Relaxed structures: ZrTe5

In ZrTe5, one Zr atom in 6 was replaced by Co or Pd. All runs used one cell of 36 atoms, in which the atoms and the lattice relaxed.

Co substituting for Zr in ZrTe5 (Cmcm), 1 in 6, spin-polarized, relaxed in r2SCAN+rVV10:
{"group": "Amm2", "cell": {"a": 13.621, "b": 11.958, "c": 14.835}, "sites": [["Co", "2a", 0, 0, 0.4838], ["Te", "2a", 0, 0, 0.8343], ["Te", "2b", 0.5, 0, 0.5005], ["Te", "4c", 0.1008, 0, 0.1], ["Te", "4c", 0.17, 0, 0.3788], ["Te", "4c", 0.3173, 0, 0.9568], ["Te", "4c", 0.3983, 0, 0.2363], ["Te", "4d", 0, 0.1674, 0.3333], ["Te", "4e", 0.5, 0.167, 0.9995], ["Te", "8f", 0.0988, 0.1604, 0.5966], ["Te", "8f", 0.1854, 0.1665, 0.8777], ["Te", "8f", 0.3123, 0.1643, 0.4549], ["Te", "8f", 0.3988, 0.1674, 0.7352], ["Zr", "2b", 0.5, 0, 0.8486], ["Zr", "4d", 0, 0.1681, 0.9831], ["Zr", "4e", 0.5, 0.1658, 0.35]]}

Co substituting for Zr in ZrTe5 (Cmcm), 1 in 6, spin-polarized, relaxed in rVV10:
{"group": "Amm2", "cell": {"a": 13.799, "b": 12.143, "c": 14.769}, "sites": [["Co", "2a", 0, 0, 0.483], ["Te", "2a", 0, 0, 0.8318], ["Te", "2b", 0.5, 0, 0.5028], ["Te", "4c", 0.1018, 0, 0.1011], ["Te", "4c", 0.1717, 0, 0.3768], ["Te", "4c", 0.317, 0, 0.9586], ["Te", "4c", 0.3962, 0, 0.2356], ["Te", "4d", 0, 0.1672, 0.3316], ["Te", "4e", 0.5, 0.1676, 0.0018], ["Te", "8f", 0.0996, 0.1602, 0.5971], ["Te", "8f", 0.1853, 0.1664, 0.8757], ["Te", "8f", 0.3129, 0.1647, 0.4573], ["Te", "8f", 0.3979, 0.1673, 0.7341], ["Zr", "2b", 0.5, 0, 0.8483], ["Zr", "4d", 0, 0.1676, 0.984], ["Zr", "4e", 0.5, 0.1654, 0.349]]}

Pd substituting for Zr in ZrTe5 (Cmcm), 1 in 6, relaxed in r2SCAN+rVV10:
36
Lattice="-5.972 -7.3758 -0.1289 5.9793 -7.3824 -0.1175 0.0127 0.2506 13.8605" pbc="T T T"
Te -0.015 -10.506 0.634
Te 2.01 -3.126 0.605
Te -1.956 -3.202 0.821
Te -0.437 -6.803 2.067
Te -4.289 -6.394 2.051
Te 3.495 -5.969 2.254
Te 2.054 -9.813 3.245
Zr -0.097 -11.914 3.292
Zr -2.072 -4.779 3.342
Te 0.159 -2.746 3.275
Te -2.069 -9.703 3.372
Pd 2.19 -4.42 4.139
Te 0.198 -6.208 4.636
Te -4.086 -6.336 4.793
Te 4.007 -6.253 4.929
Te 0.042 -10.253 5.764
Te -1.94 -3.055 5.814
Te 2.025 -2.802 6.198
Te 2.009 -11.424 7.574
Te -1.92 -11.38 7.712
Te 0.024 -4.103 7.779
Te 4.031 -8.193 8.792
Te 0.061 -8.137 8.816
Te -3.946 -8.102 8.884
Te 0.04 -12.083 10.147
Zr 2.035 -9.875 10.164
Zr -1.957 -9.8 10.197
Te -1.967 -4.727 10.341
Zr 0.053 -2.487 10.31
Te 2.057 -4.712 10.35
Te 4.029 -8.185 11.541
Te 0.065 -8.172 11.573
Te -3.964 -8.342 11.778
Te -1.936 -11.473 12.64
Te 2.02 -11.403 12.753
Te 0.03 -4.126 12.799

Pd substituting for Zr in ZrTe5 (Cmcm), 1 in 6, relaxed in rVV10:
36
Lattice="-6.0705 -7.3631 -0.2937 6.0865 -7.3766 -0.2669 0.0306 0.543 14.0006" pbc="T T T"
Te -0.014 -10.458 0.416
Te 2.018 -3.077 0.538
Te -2.005 -3.16 0.735
Te -0.417 -6.749 2.034
Te -4.338 -6.344 2.027
Te 3.641 -6.008 2.247
Te 2.099 -9.705 2.994
Zr -0.077 -11.847 3.123
Te -2.084 -9.59 3.075
Te 0.154 -2.643 3.209
Zr -2.111 -4.706 3.325
Pd 2.238 -4.349 4.094
Te 0.176 -6.143 4.679
Te -4.147 -6.246 4.836
Te 4.085 -6.159 5
Te 0.075 -10.091 5.577
Te -1.95 -2.886 5.772
Te 2.092 -2.62 6.143
Te 2.067 -11.251 7.439
Te -1.944 -11.204 7.571
Te 0.048 -3.929 7.783
Te 4.117 -7.959 8.605
Te 0.074 -7.917 8.612
Te -3.991 -7.878 8.652
Te 0.053 -11.875 10.048
Zr 2.084 -9.63 10.022
Zr -1.986 -9.551 10.056
Zr 0.072 -2.245 10.316
Te -1.991 -4.522 10.357
Te 2.1 -4.51 10.382
Te 0.078 -7.901 11.431
Te 4.114 -7.93 11.417
Te -4.024 -8.049 11.646
Te -1.954 -11.226 12.57
Te 2.066 -11.156 12.662
Te 0.041 -3.89 12.861
